Computed properties of Nb5MoRu4 (P4/mmm)

The starting structure is a calculated one from the Alexandria database (agm003639593).

We optimised the atoms and lattice with plane-wave r2SCAN in VASP, keeping the symmetry. We then ran the hybrid HSE06 (VASP) on the result. For comparison we relaxed it with PBEsol (Quantum ESPRESSO) and the machine-learned potential SevenNet-l3i5.

Computing times, on virtual CPUs of a shared Intel Xeon server
Method | k-points | One run
r2SCAN (VASP) | 10×10×2 | not given
r2SCAN (GPAW) | 10×10×2 | 3.9 min on 8 CPUs
PBEsol (Quantum ESPRESSO) | 10×10×2 | not given
SCAN (VASP) | 10×10×2 | not given
HSE06 (VASP) | 10×10×2 | not given
SevenNet-l3i5 | n/a | under 1 s on 1 CPU
One run is the wall time to compute the 10-atom cell from scratch, at fixed geometry with those k-points, plus any analysis of its bands, orbitals and charges, which differs between methods. HSE06 (VASP) takes its exact exchange from every second k-point along each axis.

A machine-learned potential finds that this structure, once disturbed, distorts and gains at least 9 meV per atom. HSE06 tends to make a metal's bands too wide and its moments too large, so a GGA is often nearer to measurement. The density of states is a broadened average over interpolated bands, and can be 20% or more from the value at the Fermi level itself.

The crystal is tetragonal (P4/mmm). Its primitive cell in POSCAR format:
Nb5MoRu4
1.0
3.1976 0 0
0 3.1976 0
0 0 15.6181
Nb Mo Ru
5 1 4
Direct
0 0 0
0 0 0.197
0 0 0.803
0 0 0.4007
0 0 0.5993
0.5 0.5 0.5
0.5 0.5 0.0987
0.5 0.5 0.9013
0.5 0.5 0.2948
0.5 0.5 0.7052

At 0 K, SevenNet-l3i5 finds it unstable, with imaginary vibration at the zone centre (down to 46i cm⁻¹).

Property | r2SCAN | HSE06 | PBEsol | SevenNet-l3i5
Formation energy (eV/atom) | −0.245 | n/a | −0.186 | −0.189
Volume per atom (Å³) | 15.97 | n/a | 15.61 | 16.33
Bulk modulus (GPa) | n/a | n/a | n/a | 232
Density of states at E_F (states/eV per atom) | 1.06 | 0.59 | 1.08 | n/a

It has no band gap in r2SCAN, and the states at the Fermi level are mainly Ru d and Nb d. It has none in HSE06 either.